Computed properties of Ru3Al (Immm)

The starting structure is that of TiMo3 (Immm), with Mo replaced by Ru and Ti replaced by Al.

Method
We optimised the atoms and lattice with plane-wave PBEsol in GPAW, keeping the symmetry. For comparison we relaxed it with the machine-learned potential SevenNet-l3i5.

Computing times, on virtual CPUs of a shared server
Method | k-points | One run
PBEsol (GPAW) | 13×13×13 | 2.7 min on 8 CPUs
SevenNet-l3i5 | n/a | under 1 s on 1 CPU
One run is the wall time to compute the 4-atom cell from scratch, at fixed geometry with those k-points, plus any analysis of its bands, orbitals and charges, which differs between methods.

The density of states is a broadened average over interpolated bands, and can be 20% or more from the value at the Fermi level itself. The Fermi velocity is from interpolated bands, which at times puts it 10 to 20% too low.

Properties
Property | Method and value
Formation energy (eV/atom) | PBEsol gives −0.109, SevenNet-l3i5 gives −0.168
Volume per atom (Å³) | PBEsol gives 13.36, SevenNet-l3i5 gives 13.82
Bulk modulus (GPa) | SevenNet-l3i5 gives 249
Density of states at E_F (states/eV per atom) | PBEsol gives 0.91
Mean Fermi velocity (10⁵ m/s) | PBEsol gives 3.2

It has no band gap in PBEsol, and the states at the Fermi level are mainly Ru d.

Stability
At 0 K, SevenNet-l3i5 finds it unstable, with imaginary vibration at the zone centre (down to 27i cm⁻¹).

Structure
data_Ru3Al
_symmetry_space_group_name_H-M 'Immm'
_symmetry_Int_Tables_number 71
_cell_length_a 2.888
_cell_length_b 4.323
_cell_length_c 8.559
_cell_angle_alpha 90
_cell_angle_beta 90
_cell_angle_gamma 90
loop_
_atom_site_label
_atom_site_fract_x
_atom_site_fract_y
_atom_site_fract_z
Al1 0 0.5 0
Ru1 0 0 0.2648
Ru2 0.5 0 0